Relaxed structures: MnFe3Ni8

In MnFe3Ni8, a fraction x of the Mn atoms was replaced by Co. Every composition used one cell of 24 atoms with 2 of these sites, and the atoms and the lattice relaxed.

MnFe3Ni8 (Fmmm), spin-polarized, relaxed in r2SCAN:
{"group": "Fmmm", "cell": {"a": 5.067, "b": 6.927, "c": 15.242}, "sites": [["Fe", "4a", 0, 0, 0], ["Fe", "8i", 0, 0, 0.3272], ["Mn", "4b", 0, 0, 0.5], ["Ni", "8f", 0.25, 0.25, 0.25], ["Ni", "8i", 0, 0, 0.165], ["Ni", "16j", 0.25, 0.25, 0.086]]}

MnFe3Ni8 (Fmmm), spin-polarized, relaxed in HSE06:
{"group": "Fmmm", "cell": {"a": 5.228, "b": 6.82, "c": 15.587}, "sites": [["Fe", "4a", 0, 0, 0], ["Fe", "8i", 0, 0, 0.3272], ["Mn", "4b", 0, 0, 0.5], ["Ni", "8f", 0.25, 0.25, 0.25], ["Ni", "8i", 0, 0, 0.1656], ["Ni", "16j", 0.25, 0.25, 0.086]]}

MnCoFe6Ni16 (Cmmm), spin-polarized, relaxed in PBEsol:
{"group": "Cmmm", "cell": {"a": 7.004, "b": 14.83, "c": 4.931}, "sites": [["Co", "2b", 0, 0.5, 0], ["Fe", "2a", 0, 0, 0], ["Fe", "2c", 0, 0.5, 0.5], ["Fe", "4i", 0, 0.3324, 0], ["Fe", "4j", 0, 0.1707, 0.5], ["Mn", "2d", 0, 0, 0.5], ["Ni", "4i", 0, 0.1659, 0], ["Ni", "4j", 0, 0.3338, 0.5], ["Ni", "8m", 0.25, 0.25, 0.2496], ["Ni", "16r", 0.2496, 0.4163, 0.2488]]}

MnCoFe6Ni16 (Cmmm), spin-polarized, relaxed in HSE06:
{"group": "Cmmm", "cell": {"a": 6.942, "b": 15.364, "c": 5.134}, "sites": [["Co", "2b", 0, 0.5, 0], ["Fe", "2a", 0, 0, 0], ["Fe", "2c", 0, 0.5, 0.5], ["Fe", "4i", 0, 0.3324, 0], ["Fe", "4j", 0, 0.1726, 0.5], ["Mn", "2d", 0, 0, 0.5], ["Ni", "4i", 0, 0.1666, 0], ["Ni", "4j", 0, 0.3348, 0.5], ["Ni", "8m", 0.25, 0.25, 0.2488], ["Ni", "16r", 0.2485, 0.0851, 0.2494]]}

CoFe3Ni8 (Fmmm), spin-polarized, relaxed in r2SCAN:
{"group": "Fmmm", "cell": {"a": 4.951, "b": 7.074, "c": 14.886}, "sites": [["Co", "4b", 0, 0, 0.5], ["Fe", "4a", 0, 0, 0], ["Fe", "8i", 0, 0, 0.333], ["Ni", "8f", 0.25, 0.25, 0.25], ["Ni", "8i", 0, 0, 0.1664], ["Ni", "16j", 0.25, 0.25, 0.0834]]}

CoFe3Ni8 (Fmmm), spin-polarized, relaxed in PBEsol:
{"group": "Fmmm", "cell": {"a": 4.921, "b": 7.013, "c": 14.749}, "sites": [["Co", "4b", 0, 0, 0.5], ["Fe", "4a", 0, 0, 0], ["Fe", "8i", 0, 0, 0.3328], ["Ni", "8f", 0.25, 0.25, 0.25], ["Ni", "8i", 0, 0, 0.1666], ["Ni", "16j", 0.25, 0.25, 0.0829]]}

CoFe3Ni8 (Fmmm), spin-polarized, relaxed in HSE06:
{"group": "Fmmm", "cell": {"a": 5.046, "b": 7.048, "c": 15.167}, "sites": [["Co", "4b", 0, 0, 0.5], ["Fe", "4a", 0, 0, 0], ["Fe", "8i", 0, 0, 0.3329], ["Ni", "8f", 0.25, 0.25, 0.25], ["Ni", "8i", 0, 0, 0.1668], ["Ni", "16j", 0.25, 0.25, 0.0841]]}
